Relaxed structures: Li8SiO6

In Li8SiO6, every Si atom was replaced by Ti, Ge or Sn. Each began in the structure of Li8SiO6, and the atoms and the lattice relaxed within its symmetry.

Li8SiO6 (P63cm), relaxed in LDA:
{"group": "P6_3cm", "cell": {"a": 5.303, "c": 10.414}, "sites": [["Li", "4b", "1/3", "2/3", 0.4112], ["Li", "6c", 0, 0.308, 0.2701], ["Li", "6c", 0, 0.3946, 0.6292], ["O", "2a", 0, 0, 0.159], ["O", "4b", "1/3", "2/3", 0.2197], ["O", "6c", 0, 0.2925, 0.4527], ["Si", "2a", 0, 0, 0.4995]]}

Li8TiO6 (P63cm), relaxed in LDA:
{"group": "P6_3cm", "cell": {"a": 5.427, "c": 10.539}, "sites": [["Li", "4b", "1/3", "2/3", 0.4081], ["Li", "6c", 0, 0.3142, 0.2702], ["Li", "6c", 0, 0.4007, 0.6299], ["O", "2a", 0, 0, 0.1717], ["O", "4b", "1/3", "2/3", 0.218], ["O", "6c", 0, 0.3171, 0.4513], ["Ti", "2a", 0, 0, 0.4984]]}

Li8GeO6 (P63cm), relaxed in LDA:
{"group": "P6_3cm", "cell": {"a": 5.386, "c": 10.507}, "sites": [["Ge", "2a", 0, 0, 0.4986], ["Li", "4b", "1/3", "2/3", 0.4091], ["Li", "6c", 0, 0.312, 0.2697], ["Li", "6c", 0, 0.3979, 0.63], ["O", "2a", 0, 0, 0.1689], ["O", "4b", "1/3", "2/3", 0.2184], ["O", "6c", 0, 0.3103, 0.4515]]}

Li8SnO6 (P63cm), relaxed in LDA:
{"group": "P6_3cm", "cell": {"a": 5.534, "c": 10.573}, "sites": [["Li", "4b", "1/3", "2/3", 0.4062], ["Li", "6c", 0, 0.3173, 0.2699], ["Li", "6c", 0, 0.4104, 0.6297], ["O", "2a", 0, 0, 0.1849], ["O", "4b", "1/3", "2/3", 0.2159], ["O", "6c", 0, 0.338, 0.4506], ["Sn", "2a", 0, 0, 0.4967]]}

Li8TiO6 (P63cm), held on the lattice of Li8SiO6, relaxed in LDA:
{"group": "P6_3cm", "cell": {"a": 5.303, "c": 10.414}, "sites": [["Li", "4b", "1/3", "2/3", 0.4068], ["Li", "6c", 0, 0.3125, 0.2704], ["Li", "6c", 0, 0.4034, 0.6293], ["O", "2a", 0, 0, 0.1736], ["O", "4b", "1/3", "2/3", 0.2183], ["O", "6c", 0, 0.3223, 0.4515], ["Ti", "2a", 0, 0, 0.4989]]}
